Orthorhombic CsMgCrF6 from first principles

The starting structure is that of CsScCuF6 (Imma), with Sc replaced by Cr, and Cu replaced by Mg.

Method
VASP relaxed the atoms and the lattice in PBE+U, with PBE PAW potentials (F, Mg, Cr_pv, Cs_sv), a 520 eV cutoff, Gaussian smearing of 0.05 eV, U = 3.7 eV on Cr d and 4×4×4 k-points along the computed cell's own vectors. r2SCAN was run once at that geometry, with no U, from the same starting spins. Its potential for Cr has the 3p shell in the core. The spins are collinear and spin–orbit coupling is left out, so no moment has an orbital part. An atom's moment is the part within a sphere round it, so the atoms' moments needn't add up to the cell's. In a test, such moments on V to Ni lay typically 0.2 to 0.4 μB from measured ordered moments. In a test, a search of spin orders like the one below ended with antiparallel spins for three in four known antiferromagnets, and with parallel ones for seven in eight ferromagnets.

Computing times, on virtual CPUs of a shared server
Method | k-points | Work | Runs | Total CPU time
PBE+U (VASP) | 4×4×4 | 1 cell of 18 atoms, relaxed | 3 | 65 min
r2SCAN (VASP) | 4×4×4 | 1 cell of 18 atoms, fixed geometry | 1 | 58 min
A total includes any relaxation, mostly from another method's geometry, and further runs for band edges, spin states, other properties or references, whose cells and meshes can differ.

The PBE+U formation energy is against the pure elements, each relaxed by the same method but with no U on Cr. It includes the fitted corrections of Wang et al. (2021) that the Materials Project uses: −0.462 eV for each F and −1.999 eV for each Cr. In a test on known compounds, such values lay typically 0.05 eV per atom from measured enthalpies, and over 0.18 in one case of ten. It doesn't show whether the crystal is stable against other compounds.

Results
Property | Method and value
Net spin moment of the 18-atom cell | PBE+U gives 6.00 μB, r2SCAN gives 5.99 μB
Formation energy | PBE+U gives −3.393 eV/atom
Volume | PBE+U gives 15.92 Å³ per atom

In PBE+U the state given has parallel spins, and a gap at the computed k-points. Its spins started with sizes of 4 μB on Cr. The crystal was first relaxed from a start with parallel spins, and one other pattern of signs was then tried at that geometry. The first state is the one given. The other had antiparallel spins that cancel, and lay within 1 meV per atom of Cr of it, above or below. So small a difference leaves the true order open. The relaxation kept the symmetry of the atoms and their starting spins. Any distortions of under 0.02 Å were then averaged out.

Structure
The crystal is orthorhombic, Imma (No. 74), with a = 7.361 Å, b = 7.413 Å, c = 10.503 Å. These and the sites are of the conventional cell, and the computed one has 18 atoms.

Element | Site | Position | Spin moment in PBE+U (μB) | Spin moment in r2SCAN (μB)
F | 4e | 0, 1/4, 0.0656 | 0.00 | 0.01
F | 4e | 0, 1/4, 0.6837 | 0.00 | 0.00
F | 16j | 0.1889, 0.5541, 0.1222 | 0.00 | 0.01
Mg | 4d | 1/4, 1/4, 3/4 | 0.00 | 0.00
Cr | 4a | 0, 0, 0 | 2.91 | 2.86
Cs | 4e | 0, 1/4, 0.3868 | 0.00 | 0.00